Relaxed structures: Sb2SeTe2

One point defect at a time was put into Sb2SeTe2: Se vacancy; Te-on-Sb antisite (next to 6 Te); Te vacancy (3-fold site). The perfect cell has 35 atoms. Its lattice was held, and the atoms relaxed.

A neutral Se vacancy in Sb2SeTe2 (R3m), 35-atom cell, relaxed in PBE+D3(BJ) (VASP):
{"group": "R3", "cell": {"a": 11.094, "c": 29.093}, "sites": [["Sb", "3a", 0, 0, 0.4016], ["Sb", "3a", 0, 0, 0.5961], ["Sb", "9b", 0.0459, 0.8178, 0.2621], ["Sb", "9b", 0.0479, 0.8096, 0.068], ["Sb", "9b", 0.1413, 0.4312, 0.4], ["Sb", "9b", 0.1423, 0.4288, 0.5963], ["Se", "9b", 0.0484, 0.8082, 0.8793], ["Se", "9b", 0.1434, 0.4261, 0.2124], ["Te", "3a", 0, 0, 0.7938], ["Te", "3a", 0, 0, 0.9972], ["Te", "9b", 0.0428, 0.8048, 0.6627], ["Te", "9b", 0.049, 0.8099, 0.4606], ["Te", "9b", 0.143, 0.429, 0.9971], ["Te", "9b", 0.1457, 0.4317, 0.7946]]}

A neutral Te-on-Sb antisite (next to 6 Te) in Sb2SeTe2 (R3m), 35-atom cell, spin-polarized, relaxed in PBE+D3(BJ) (VASP):
{"group": "R3", "cell": {"a": 11.094, "c": 29.093}, "sites": [["Sb", "3a", 0, 0, 0.454], ["Sb", "9b", 0.0471, 0.8099, 0.9248], ["Sb", "9b", 0.0479, 0.8095, 0.1198], ["Sb", "9b", 0.1409, 0.4281, 0.4532], ["Sb", "9b", 0.1433, 0.4287, 0.258], ["Se", "3a", 0, 0, 0.0685], ["Se", "9b", 0.0453, 0.8058, 0.7342], ["Se", "9b", 0.1427, 0.4279, 0.0689], ["Te", "3a", 0, 0, 0.2581], ["Te", "3a", 0, 0, 0.6513], ["Te", "3a", 0, 0, 0.854], ["Te", "9b", 0.0484, 0.8056, 0.3194], ["Te", "9b", 0.0491, 0.8103, 0.5205], ["Te", "9b", 0.1422, 0.4282, 0.6515], ["Te", "9b", 0.1424, 0.4273, 0.8544]]}

A neutral Te vacancy (3-fold site) in Sb2SeTe2 (R3m), 35-atom cell, relaxed in PBE+D3(BJ) (VASP):
{"group": "R3", "cell": {"a": 11.094, "c": 29.093}, "sites": [["Sb", "3a", 0, 0, 0.1158], ["Sb", "3a", 0, 0, 0.3094], ["Sb", "9b", 0.0439, 0.808, 0.9779], ["Sb", "9b", 0.0479, 0.8095, 0.7825], ["Sb", "9b", 0.1438, 0.4297, 0.3101], ["Sb", "9b", 0.1568, 0.4457, 0.1148], ["Se", "3a", 0, 0, 0.9266], ["Se", "9b", 0.0484, 0.8138, 0.5926], ["Se", "9b", 0.144, 0.4276, 0.9261], ["Te", "3a", 0, 0, 0.7112], ["Te", "9b", 0.0478, 0.8079, 0.3776], ["Te", "9b", 0.0532, 0.809, 0.1741], ["Te", "9b", 0.1365, 0.4293, 0.7132], ["Te", "9b", 0.1398, 0.4229, 0.5073]]}
